Relaxed structures: GaGeTe

Sheets with different numbers of (0001) layers were taken from layered GaGeTe, stacked as in the bulk. Indices refer to the conventional cell of the ordered crystal (R-3m). Each sheet stands free in vacuum, and its atoms and in-plane lattice relaxed.

GaGeTe (R-3m), relaxed in LDA (Quantum ESPRESSO):
{"group": "R-3m", "cell": {"a": 4.012, "c": 34.064}, "sites": [["Ga", "6c", 0, 0, 0.2512], ["Ge", "6c", 0, 0, 0.3218], ["Te", "6c", 0, 0, 0.1192]]}

A sheet of GaGeTe (R-3m), 1 layer, relaxed in PBE+D3(BJ) (VASP):
6
Lattice="4.0722 0 0 -2.0361 3.5266 0 0 0 21.2604" pbc="T T F"
Te 0 0 6.504
Ga 2.036 1.176 7.784
Ge 2.036 1.176 10.228
Ge 0 2.351 11.033
Ga 0 2.351 13.477
Te 0 0 14.756

A sheet of GaGeTe (R-3m), 1 layer, relaxed in LDA (Quantum ESPRESSO):
6
Lattice="4.0041 0 0 -2.002 3.4676 0 0 0 21.2604" pbc="T T F"
Te 0 0 6.568
Ga 2.002 1.156 7.83
Ge 2.002 1.156 10.233
Ge 0 2.312 11.027
Ga 0 2.312 13.43
Te 0 0 14.692

A sheet of GaGeTe (R-3m), 2 layers, relaxed in PBE+D3(BJ) (VASP):
12
Lattice="4.0685 0 0 -2.0342 3.5234 0 0 0 32.8202" pbc="T T F"
Te 0 0 6.509
Ga 2.034 1.174 7.789
Ge 2.034 1.174 10.234
Ge 0 2.349 11.038
Ga 0 2.349 13.482
Te 0 0 14.762
Te 0 2.349 18.058
Ga 0 0 19.338
Ge 0 0 21.782
Ge 2.034 1.174 22.586
Ga 2.034 1.174 25.031
Te 0 2.349 26.311

A sheet of GaGeTe (R-3m), 2 layers, relaxed in LDA (Quantum ESPRESSO):
12
Lattice="4.0081 0 0 -2.004 3.4711 0 0 0 32.8202" pbc="T T F"
Te 0 0 6.645
Ga 2.004 1.157 7.904
Ge 2.004 1.157 10.31
Ge 0 2.314 11.103
Ga 0 2.314 13.51
Te 0 0 14.777
Te 0 2.314 18.043
Ga 0 0 19.31
Ge 0 0 21.717
Ge 2.004 1.157 22.51
Ga 2.004 1.157 24.916
Te 0 2.314 26.175
